Crystal record: CaScAs (P4/nmm)

This crystal was modelled from SrScAs (P4/nmm) by replacing Sr by Ca.

How was it computed?
The geometry is from r2SCAN (our DFT code, 500 eV cutoff) under symmetry constraints. Values from the hybrid HSE06 (our DFT code) follow a separate relaxation.

Computing times, on virtual CPUs of a shared AMD EPYC server
Method | k-points | One run
r2SCAN (our DFT code) | 10×10×5 | 52 s on 1 CPU
LAK (VASP) | 10×10×5 | not given
HSE06 (our DFT code) | 8×8×4 | 44 s on 4 CPUs
One run is the wall time to compute the 6-atom cell from scratch, at fixed geometry with those k-points, plus any analysis of its bands, orbitals and charges, which differs between methods.

The plasma energy is the unscreened one, from the bands' slopes on the Fermi surface, which was sampled on a fine grid of its own, and not on the k-mesh. It is not the plasmon's energy, which is shifted by transitions between bands. Among metals that have been measured, Drude fits to optical data mostly come within 10% of such values for simple and noble metals. They are up to about 40% lower for transition metals and their compounds, and lower still for strongly correlated ones. The mean over directions is a root mean square. The product ρλ of resistivity and mean free path follows from the Fermi surface alone, which was sampled on a fine grid of its own, and not on the k-mesh. It assumes one mean free path λ for all electrons, and gives neither ρ nor λ by itself. The smaller it is, the less resistivity a thin film's or wire's surfaces add. As a guide to real films it is rough: among metals that have been measured, fits to resistivity against thickness match it for some, and are larger for most, at times tenfold. The mean over directions is a harmonic one. HSE06 tends to make a metal's bands too wide and its moments too large, so a GGA is often nearer to measurement.

Where are the atoms?
The crystal is tetragonal (P4/nmm). Its primitive cell in POSCAR format:
CaScAs
1.0
4.2126 0 0
0 4.2126 0
0 0 7.8978
Sc As Ca
2 2 2
Direct
0 0 0
0.5 0.5 0
0.5 0 0.7469
0 0.5 0.2531
0.5 0 0.3485
0 0.5 0.6515

What does the calculation predict?
Property | r2SCAN | HSE06
Formation energy (eV/atom) | −1.094 | −1.042
Volume per atom (Å³) | 23.36 | 23.45
Drude plasma energy (mean over directions), in eV | 1.68 | n/a
Resistivity times mean free path, ρλ (mean over directions), in 10⁻¹⁶ Ω m² | 40.0 | n/a

It has no band gap in r2SCAN, and the states at the Fermi level are mainly Sc d. It has none in HSE06 either. PBEsol in our DFT code disagrees on the resistivity times mean free path, ρλ (mean over directions), giving 23.2 × 10⁻¹⁶ Ω m².

What is known of its stability?
At 0 K, r2SCAN finds no imaginary vibration in a supercell of 108 atoms.